Computed properties of BaMo2As2 (I4/mmm)

This crystal was derived from BaCr2As2 (I4/mmm) by replacing Cr by Mo.

Method
Structure relaxed by PBE in the program VASP. Also run on that structure: r2SCAN (GPAW). Relaxed separately: the machine-learned potential SevenNet-l3i5 and RPBE (GPAW).

Computing times, on virtual CPUs of a shared server
Method | k-points | One run
PBE (VASP) | 9×9×9 | not given
RPBE (GPAW) | 9×9×9 | 4.2 min on 4 CPUs
r2SCAN (GPAW) | 9×9×9 | 16 min on 4 CPUs
SevenNet-l3i5 | n/a | under 1 s on 1 CPU
One run is the wall time to compute the 5-atom cell from scratch, at fixed geometry with those k-points, plus any analysis of its bands, orbitals and charges, which differs between methods.

The density of states is a broadened average over interpolated bands, and can be 20% or more from the value at the Fermi level itself.

Structure
{"space_group": "I4/mmm (No. 139)", "abc_angstrom": [3.927, 3.927, 14.543], "angles": [90, 90, 90], "sites": [["Mo", "4d", 0, 0.5, 0.25], ["As", "4e", 0, 0, 0.3673], ["Ba", "2a", 0, 0, 0]]}

Properties
Property | Method and value
Formation energy (eV/atom) | PBE gives −0.504, SevenNet-l3i5 gives −0.552
Volume per atom (Å³) | PBE gives 22.43, SevenNet-l3i5 gives 23.15, RPBE gives 23.07
Density of states at E_F (states/eV per atom) | PBE gives 0.66, r2SCAN gives 0.54, RPBE gives 0.67
Highest phonon at Γ (cm⁻¹) | PBE gives 281, SevenNet-l3i5 gives 229

It has no band gap in PBE, and the states at the Fermi level are mainly Mo d.

Stability
At 0 K, PBE finds it unstable against strain.